Computed properties of Mg3H4Se5 (P-3m1)

Mg3H4Se5 was derived from Mg3H4O5 (P-3m1) by replacing O by Se.

Structure relaxed by PBE+D3(BJ) in the program VASP. Also run on that structure: the hybrid HSE06@PBE (GPAW). Relaxed separately: the machine-learned potential MACE-MPA-0+D3(BJ).

Computing times, on virtual CPUs of a shared server
Method | k-points | One run
PBE+D3(BJ) (VASP) | 8×8×2 | not given
r2SCAN+D3(BJ) (GPAW) | 8×8×2 | 16 min on 8 CPUs
HSE06@PBE (GPAW) | 5×5×1 | 1.8 min on 4 CPUs
MACE-MPA-0+D3(BJ) | n/a | under 1 s on 1 CPU
One run is the wall time to compute the 12-atom cell from scratch, at fixed geometry with those k-points, plus any analysis of its bands, orbitals and charges, which differs between methods.

In PBE+D3(BJ), the valence edge lies off the points of symmetry and was only roughly located, which at times puts the hole mass 10% or more off.

The crystal is trigonal (P-3m1). Its primitive cell in fractional coordinates:
a, b, c = 4.064, 4.064, 15.119 Å; α, β, γ = 90°, 90°, 120°
H 0.3333 0.6667 0.7848
H 0.6667 0.3333 0.2152
H 0.6667 0.3333 0.8156
H 0.3333 0.6667 0.1844
Se 0.3333 0.6667 0.0865
Se 0.6667 0.3333 0.9135
Se 0.6667 0.3333 0.3132
Se 0 0 0.5
Se 0.3333 0.6667 0.6868
Mg 0.6667 0.3333 0.6034
Mg 0.3333 0.6667 0.3966
Mg 0 0 0

Mg has 6 Se at 2.66 to 2.82 Å.

Band gap (eV): PBE+D3(BJ) gives 2.46, HSE06@PBE gives 3.47
Formation energy (eV/atom): PBE+D3(BJ) gives −0.576, MACE-MPA-0+D3(BJ) gives −0.631
Volume per atom (Å³): PBE+D3(BJ) gives 18.02, MACE-MPA-0+D3(BJ) gives 17.96
Bulk modulus (GPa): PBE+D3(BJ) gives 27, MACE-MPA-0+D3(BJ) gives 38
Harmonic-mean electron mass (m_e): PBE+D3(BJ) gives 0.276
Harmonic-mean hole mass (m_e): PBE+D3(BJ) gives 0.82

In PBE+D3(BJ) the gap is nearly direct; the valence edge is mainly Se p; the conduction edge is mainly Se s and Mg s.

At 0 K, PBE+D3(BJ) finds no imaginary vibration at the zone centre, though MACE-MPA-0+D3(BJ) finds it unstable, with imaginary vibration in a supercell of 48 atoms (down to 41i cm⁻¹).